Relaxed structures: ZrBr3

One point defect at a time was put into ZrBr3: Zr vacancy; B interstitial. The perfect cell has 24 atoms. Its lattice was held, and the atoms relaxed.

A neutral Zr vacancy in ZrBr3 (P63/mcm), 24-atom cell, relaxed in PBE+D3(BJ) (VASP):
{"group": "R-3m", "cell": {"a": 11.642, "c": 18.531}, "sites": [["Br", "18h", 0.1041, 0.2082, 0.2523], ["Br", "18h", 0.1089, 0.2177, 0.9166], ["Br", "18h", 0.1104, 0.2208, 0.5835], ["Zr", "3a", 0, 0, 0], ["Zr", "6c", 0, 0, 0.1649], ["Zr", "6c", 0, 0, 0.3552]]}

A neutral B interstitial in ZrBr3 (P63/mcm), 24-atom cell, relaxed in PBE+D3(BJ) (VASP):
25
Lattice="6.7218 0 6.1771 -3.3609 5.8212 6.1771 -3.3609 -5.8212 6.1771" pbc="T T T"
Zr 0.026 -0.014 3.07
Br -2.281 -4.016 4.603
Br -2.188 0.213 4.551
Br 1.106 1.857 4.604
Br -2.249 3.883 4.639
Br 1.03 -1.936 4.658
Br 4.496 -0.045 4.657
Zr -3.374 5.748 6.206
Zr -0.099 -0.085 6.279
Br -1.935 -2.083 7.118
Br 2.356 0.322 7.522
Br -0.891 1.995 7.792
B -0.441 -1.453 8.123
Zr 0.413 0.107 9.297
Br -1.953 -0.008 10.762
Br 1.38 -1.755 11.015
Br 1.154 2.107 11.085
Zr 0.08 0.097 12.448
Br -1.071 -1.903 13.848
Br 2.171 -4.013 13.868
Br -4.508 0.01 13.872
Br 2.272 3.869 13.948
Br -1.177 1.912 14.002
Br 2.217 0.127 14.058
Zr -0.052 -0.053 15.448
